Relaxed structures: ScAu2Al

In ScAu2Al, every Sc atom was replaced by Ti or Hf. Each began in the structure of ScAu2Al, and the atoms and the lattice relaxed within its symmetry.

TiAu2Al (Fm-3m), relaxed in PBEsol (VASP):
{"group": "Fm-3m", "cell": {"a": 6.375}, "sites": [["Al", "4a", 0, 0, 0], ["Au", "8c", 0.25, 0.25, 0.25], ["Ti", "4b", 0, 0, 0.5]]}

TiAu2Al (Fm-3m), relaxed in LDA (GPAW):
{"group": "Fm-3m", "cell": {"a": 6.335}, "sites": [["Al", "4a", 0, 0, 0], ["Au", "8c", 0.25, 0.25, 0.25], ["Ti", "4b", 0, 0, 0.5]]}

HfAu2Al (Fm-3m), relaxed in PBEsol (VASP):
{"group": "Fm-3m", "cell": {"a": 6.532}, "sites": [["Al", "4a", 0, 0, 0], ["Au", "8c", 0.25, 0.25, 0.25], ["Hf", "4b", 0, 0, 0.5]]}

HfAu2Al (Fm-3m), relaxed in LDA (GPAW):
{"group": "Fm-3m", "cell": {"a": 6.497}, "sites": [["Al", "4a", 0, 0, 0], ["Au", "8c", 0.25, 0.25, 0.25], ["Hf", "4b", 0, 0, 0.5]]}

TiAu2Al (Fm-3m), held on the lattice of ScAu2Al, relaxed in PBEsol (VASP):
{"group": "Fm-3m", "cell": {"a": 6.508}, "sites": [["Al", "4a", 0, 0, 0], ["Au", "8c", 0.25, 0.25, 0.25], ["Ti", "4b", 0, 0, 0.5]]}

TiAu2Al (Fm-3m), held on the lattice of ScAu2Al, relaxed in LDA (GPAW):
{"group": "Fm-3m", "cell": {"a": 6.456}, "sites": [["Al", "4a", 0, 0, 0], ["Au", "8c", 0.25, 0.25, 0.25], ["Ti", "4b", 0, 0, 0.5]]}
